Relaxed structures: Sr2PdGa3

The crystal structure of Sr2PdGa3 was changed from P-6m2 to P63/mmc or Fmmm. The composition was held, and the atoms and the lattice relaxed within each structure's symmetry.

Sr2PdGa3 (P-6m2), relaxed in r2SCAN (VASP):
{"group": "P-6m2", "cell": {"a": 4.319, "c": 9.381}, "sites": [["Ga", "1b", 0, 0, 0.5], ["Ga", "1c", "1/3", "2/3", 0], ["Ga", "1d", "1/3", "2/3", 0.5], ["Pd", "1a", 0, 0, 0], ["Sr", "2i", "2/3", "1/3", 0.2453]]}

Sr2PdGa3 (P-6m2), relaxed in PBEsol (VASP):
{"group": "P-6m2", "cell": {"a": 4.337, "c": 8.971}, "sites": [["Ga", "1b", 0, 0, 0.5], ["Ga", "1c", "1/3", "2/3", 0], ["Ga", "1d", "1/3", "2/3", 0.5], ["Pd", "1a", 0, 0, 0], ["Sr", "2i", "2/3", "1/3", 0.2415]]}

Sr2PdGa3 (P-6m2), relaxed in BEEF-vdW (VASP):
{"group": "P-6m2", "cell": {"a": 4.461, "c": 9.113}, "sites": [["Ga", "1b", 0, 0, 0.5], ["Ga", "1c", "1/3", "2/3", 0], ["Ga", "1d", "1/3", "2/3", 0.5], ["Pd", "1a", 0, 0, 0], ["Sr", "2i", "2/3", "1/3", 0.2404]]}

Sr2PdGa3 (P63/mmc), relaxed in PBEsol (VASP):
{"group": "P6_3/mmc", "cell": {"a": 5.767, "c": 8.836}, "sites": [["Ga", "6h", 0.1577, 0.3154, 0.75], ["Pd", "2a", 0, 0, 0], ["Sr", "4f", "1/3", "2/3", 0.0533]]}

Sr2PdGa3 (P63/mmc), relaxed in BEEF-vdW (VASP):
{"group": "P6_3/mmc", "cell": {"a": 5.885, "c": 9.123}, "sites": [["Ga", "6h", 0.1586, 0.3172, 0.75], ["Pd", "2a", 0, 0, 0], ["Sr", "4f", "1/3", "2/3", 0.0549]]}

Sr2PdGa3 (Fmmm), relaxed in PBEsol (VASP):
{"group": "Fmmm", "cell": {"a": 8.763, "b": 8.776, "c": 15.165}, "sites": [["Ga", "8i", 0, 0, 0.3322], ["Ga", "16m", 0, 0.2498, 0.4151], ["Pd", "8i", 0, 0, 0.1665], ["Sr", "8f", 0.25, 0.25, 0.25], ["Sr", "8g", 0.2379, 0, 0]]}

Sr2PdGa3 (Fmmm), relaxed in BEEF-vdW (VASP):
{"group": "Fmmm", "cell": {"a": 8.969, "b": 9.005, "c": 15.552}, "sites": [["Ga", "8i", 0, 0, 0.3331], ["Ga", "16m", 0, 0.2485, 0.4154], ["Pd", "8i", 0, 0, 0.1666], ["Sr", "8f", 0.25, 0.25, 0.25], ["Sr", "8g", 0.2368, 0, 0]]}
